Relaxed structures: Ge5Si3

One point defect at a time was put into Ge5Si3: Si vacancy (site 5 of 6); Ge vacancy (site 4 of 10). The perfect cell has 48 atoms. Its lattice was held, and the atoms relaxed.

Ge5Si3 (R3m), relaxed in PBEsol (Quantum ESPRESSO):
{"group": "R3m", "cell": {"a": 3.943, "c": 77.192}, "sites": [["Ge", "3a", 0, 0, 0.0315], ["Ge", "3a", 0, 0, 0.249], ["Ge", "3a", 0, 0, 0.2809], ["Ge", "3a", 0, 0, 0.3757], ["Ge", "3a", 0, 0, 0.4074], ["Ge", "3a", 0, 0, 0.5302], ["Ge", "3a", 0, 0, 0.6555], ["Ge", "3a", 0, 0, 0.7517], ["Ge", "3a", 0, 0, 0.8745], ["Ge", "3a", 0, 0, 0.9998], ["Si", "3a", 0, 0, 0.1257], ["Si", "3a", 0, 0, 0.1562], ["Si", "3a", 0, 0, 0.4991], ["Si", "3a", 0, 0, 0.6244], ["Si", "3a", 0, 0, 0.7828], ["Si", "3a", 0, 0, 0.9055]]}

A neutral Si vacancy (site 5 of 6) in Ge5Si3 (R3m), 48-atom cell, relaxed in PBEsol (Quantum ESPRESSO):
47
Lattice="0 6.8296 0 -5.9146 3.4148 0 -1.9715 1.1383 25.7308" pbc="T T T"
Ge -3.939 2.282 0.832
Ge -5.917 5.693 0.832
Ge -1.974 5.685 0.832
Si -3.941 2.281 3.265
Si -5.913 5.691 3.266
Si -1.974 5.687 3.265
Ge -3.944 4.554 4.1
Ge -5.913 7.968 4.074
Ge -1.971 7.966 4.074
Ge -3.944 4.553 6.615
Ge -5.913 7.968 6.571
Ge -1.971 7.967 6.571
Si -1.956 3.406 7.4
Si -3.943 6.846 7.403
Si -5.929 10.236 7.403
Ge -1.947 3.401 9.83
Ge -3.942 6.856 9.831
Ge -5.937 10.231 9.831
Ge -3.942 2.336 10.744
Ge -5.862 5.661 10.744
Ge -2.023 5.661 10.744
Si -3.944 2.422 13.173
Si -5.788 5.618 13.174
Si -2.098 5.619 13.173
Si -1.972 1.139 13.663
Si -5.915 7.968 13.663
Si -3.943 4.553 14.823
Si -1.971 1.138 15.979
Si -5.914 7.967 15.979
Si -5.787 3.488 16.461
Si -2.1 3.489 16.461
Si -3.942 6.682 16.461
Ge -5.862 3.446 18.896
Ge -2.026 3.446 18.896
Ge -3.944 6.768 18.896
Ge -5.941 5.706 19.811
Ge -1.947 5.706 19.809
Ge -3.944 9.078 19.809
Ge -5.931 5.701 22.294
Ge -1.957 5.701 22.291
Ge -3.944 9.089 22.291
Ge -3.943 4.553 23.156
Ge -5.915 7.969 23.203
Ge -1.973 7.968 23.203
Ge -3.942 4.552 25.653
Ge -5.915 7.97 25.682
Ge -1.973 7.967 25.682

A neutral Ge vacancy (site 4 of 10) in Ge5Si3 (R3m), 48-atom cell, relaxed in PBEsol (Quantum ESPRESSO):
47
Lattice="0 6.8296 0 -5.9146 3.4148 0 -1.9715 1.1383 25.7308" pbc="T T T"
Ge -1.949 3.402 0.138
Ge -0.018 6.817 0.139
Ge -3.941 6.852 0.139
Ge -3.941 2.317 1.028
Ge -5.876 5.669 1.029
Ge -2.006 5.669 1.028
Si -3.94 2.343 3.454
Si -5.851 5.655 3.457
Si -2.028 5.655 3.454
Ge -1.969 1.137 4.114
Ge -5.912 7.966 4.114
Ge -3.937 4.55 4.606
Ge -1.972 1.139 6.565
Ge -5.916 7.968 6.565
Si -5.675 3.554 7.059
Si -2.219 3.558 7.051
Si -3.944 6.552 7.059
Ge -5.88 3.437 9.484
Ge -2.012 3.438 9.48
Ge -3.945 6.789 9.484
Ge -5.929 5.699 10.386
Ge -1.963 5.698 10.386
Ge -3.945 9.096 10.386
Si -5.928 5.699 12.816
Si -1.962 5.698 12.815
Si -3.944 9.094 12.815
Si -3.944 4.554 13.558
Si -5.916 7.969 13.589
Si -1.974 7.968 13.589
Si -3.943 4.553 15.95
Si -5.915 7.969 15.969
Si -1.973 7.968 15.969
Si -5.913 3.418 16.726
Si -1.973 3.415 16.726
Si -3.945 6.827 16.726
Ge -5.913 3.419 19.154
Ge -1.971 3.414 19.155
Ge -3.946 6.826 19.154
Ge -5.916 5.692 20.048
Ge -1.971 5.692 20.028
Ge -3.943 9.105 20.028
Ge -5.914 5.691 22.531
Ge -1.97 5.691 22.499
Ge -3.942 9.105 22.499
Ge -3.931 4.546 23.394
Ge -5.914 7.98 23.395
Ge -1.981 7.961 23.395
